Relaxed structures: InGa2

In InGa2, every In atom was replaced by Mg, Cd or Tl. Each began in the structure of InGa2, and the atoms and the lattice relaxed within its symmetry.

InGa2 (I4/mmm), relaxed in r2SCAN (our DFT code):
{"group": "I4/mmm", "cell": {"a": 3.382, "c": 10.975}, "sites": [["Ga", "4e", 0, 0, 0.3176], ["In", "2a", 0, 0, 0]]}

InGa2 (I4/mmm), relaxed in PBEsol (our DFT code):
{"group": "I4/mmm", "cell": {"a": 3.364, "c": 10.881}, "sites": [["Ga", "4e", 0, 0, 0.3188], ["In", "2a", 0, 0, 0]]}

InGa2 (I4/mmm), relaxed in WC (GPAW):
{"group": "I4/mmm", "cell": {"a": 3.376, "c": 10.848}, "sites": [["Ga", "4e", 0, 0, 0.32], ["In", "2a", 0, 0, 0]]}

InGa2 (I4/mmm), relaxed in OFR2 (VASP):
{"group": "I4/mmm", "cell": {"a": 3.356, "c": 10.863}, "sites": [["Ga", "4e", 0, 0, 0.3181], ["In", "2a", 0, 0, 0]]}

InGa2 (I4/mmm), relaxed in HSE06 (our DFT code) (doubtful: it relaxed to a cell whose proportions differ from the given one's by over 8%):
{"group": "I4/mmm", "cell": {"a": 3.261, "c": 11.942}, "sites": [["Ga", "4e", 0, 0, 0.3213], ["In", "2a", 0, 0, 0]]}

InGa2 (I4/mmm), relaxed in LDA (CP2K):
{"group": "I4/mmm", "cell": {"a": 3.34, "c": 10.788}, "sites": [["Ga", "4e", 0, 0, 0.3188], ["In", "2a", 0, 0, 0]]}

MgGa2 (I4/mmm), relaxed in r2SCAN (our DFT code):
{"group": "I4/mmm", "cell": {"a": 3.023, "c": 11.988}, "sites": [["Ga", "4e", 0, 0, 0.3294], ["Mg", "2a", 0, 0, 0]]}

MgGa2 (I4/mmm), relaxed in PBEsol (our DFT code):
{"group": "I4/mmm", "cell": {"a": 3.024, "c": 11.947}, "sites": [["Ga", "4e", 0, 0, 0.3291], ["Mg", "2a", 0, 0, 0]]}

MgGa2 (I4/mmm), relaxed in WC (GPAW):
{"group": "I4/mmm", "cell": {"a": 3.043, "c": 11.966}, "sites": [["Ga", "4e", 0, 0, 0.3292], ["Mg", "2a", 0, 0, 0]]}

MgGa2 (I4/mmm), relaxed in OFR2 (VASP):
{"group": "I4/mmm", "cell": {"a": 2.997, "c": 11.888}, "sites": [["Ga", "4e", 0, 0, 0.3298], ["Mg", "2a", 0, 0, 0]]}

MgGa2 (I4/mmm), relaxed in LDA (CP2K):
{"group": "I4/mmm", "cell": {"a": 3.021, "c": 11.909}, "sites": [["Ga", "4e", 0, 0, 0.3277], ["Mg", "2a", 0, 0, 0]]}

CdGa2 (I4/mmm), relaxed in r2SCAN (our DFT code):
{"group": "I4/mmm", "cell": {"a": 3.071, "c": 12.3}, "sites": [["Cd", "2a", 0, 0, 0], ["Ga", "4e", 0, 0, 0.3263]]}

CdGa2 (I4/mmm), relaxed in PBEsol (our DFT code):
{"group": "I4/mmm", "cell": {"a": 3.074, "c": 12.076}, "sites": [["Cd", "2a", 0, 0, 0], ["Ga", "4e", 0, 0, 0.3275]]}

CdGa2 (I4/mmm), relaxed in WC (GPAW):
{"group": "I4/mmm", "cell": {"a": 3.074, "c": 12.125}, "sites": [["Cd", "2a", 0, 0, 0], ["Ga", "4e", 0, 0, 0.3282]]}

CdGa2 (I4/mmm), relaxed in OFR2 (VASP):
{"group": "I4/mmm", "cell": {"a": 3.055, "c": 12.169}, "sites": [["Cd", "2a", 0, 0, 0], ["Ga", "4e", 0, 0, 0.3268]]}

CdGa2 (I4/mmm), relaxed in HSE06 (our DFT code) (doubtful: it relaxed to a cell whose proportions differ from the given one's by over 8%):
{"group": "I4/mmm", "cell": {"a": 2.958, "c": 13.799}, "sites": [["Cd", "2a", 0, 0, 0], ["Ga", "4e", 0, 0, 0.3285]]}

CdGa2 (I4/mmm), relaxed in LDA (CP2K):
{"group": "I4/mmm", "cell": {"a": 3.054, "c": 11.992}, "sites": [["Cd", "2a", 0, 0, 0], ["Ga", "4e", 0, 0, 0.3273]]}

TlGa2 (I4/mmm), relaxed in r2SCAN (our DFT code):
{"group": "I4/mmm", "cell": {"a": 3.436, "c": 11.593}, "sites": [["Ga", "4e", 0, 0, 0.3066], ["Tl", "2a", 0, 0, 0]]}

TlGa2 (I4/mmm), relaxed in PBEsol (our DFT code):
{"group": "I4/mmm", "cell": {"a": 3.42, "c": 11.129}, "sites": [["Ga", "4e", 0, 0, 0.3135], ["Tl", "2a", 0, 0, 0]]}

TlGa2 (I4/mmm), relaxed in WC (GPAW):
{"group": "I4/mmm", "cell": {"a": 3.428, "c": 11.082}, "sites": [["Ga", "4e", 0, 0, 0.3148], ["Tl", "2a", 0, 0, 0]]}

TlGa2 (I4/mmm), relaxed in OFR2 (VASP):
{"group": "I4/mmm", "cell": {"a": 3.42, "c": 11.31}, "sites": [["Ga", "4e", 0, 0, 0.3099], ["Tl", "2a", 0, 0, 0]]}

TlGa2 (I4/mmm), relaxed in HSE06 (our DFT code) (doubtful: it relaxed to a cell whose proportions differ from the given one's by over 8%):
{"group": "I4/mmm", "cell": {"a": 3.315, "c": 12.425}, "sites": [["Ga", "4e", 0, 0, 0.3145], ["Tl", "2a", 0, 0, 0]]}

TlGa2 (I4/mmm), relaxed in LDA (CP2K):
{"group": "I4/mmm", "cell": {"a": 3.395, "c": 11.056}, "sites": [["Ga", "4e", 0, 0, 0.313], ["Tl", "2a", 0, 0, 0]]}

CdGa2 (I4/mmm), held on the lattice of InGa2, relaxed in r2SCAN (our DFT code):
{"group": "I4/mmm", "cell": {"a": 3.382, "c": 10.974}, "sites": [["Cd", "2a", 0, 0, 0], ["Ga", "4e", 0, 0, 0.3206]]}

CdGa2 (I4/mmm), held on the lattice of InGa2, relaxed in PBEsol (our DFT code):
{"group": "I4/mmm", "cell": {"a": 3.363, "c": 10.888}, "sites": [["Cd", "2a", 0, 0, 0], ["Ga", "4e", 0, 0, 0.3245]]}

CdGa2 (I4/mmm), held on the lattice of InGa2, relaxed in WC (GPAW):
{"group": "I4/mmm", "cell": {"a": 3.376, "c": 10.847}, "sites": [["Cd", "2a", 0, 0, 0], ["Ga", "4e", 0, 0, 0.3261]]}

CdGa2 (I4/mmm), held on the lattice of InGa2, relaxed in OFR2 (VASP):
{"group": "I4/mmm", "cell": {"a": 3.356, "c": 10.865}, "sites": [["Cd", "2a", 0, 0, 0], ["Ga", "4e", 0, 0, 0.322]]}

CdGa2 (I4/mmm), held on the lattice of InGa2, relaxed in HSE06 (our DFT code) (doubtful: it relaxed to a cell whose proportions differ from the given one's by over 8%):
{"group": "I4/mmm", "cell": {"a": 3.258, "c": 11.967}, "sites": [["Cd", "2a", 0, 0, 0], ["Ga", "4e", 0, 0, 0.3241]]}

CdGa2 (I4/mmm), held on the lattice of InGa2, relaxed in LDA (CP2K):
{"group": "I4/mmm", "cell": {"a": 3.341, "c": 10.79}, "sites": [["Cd", "2a", 0, 0, 0], ["Ga", "4e", 0, 0, 0.3245]]}
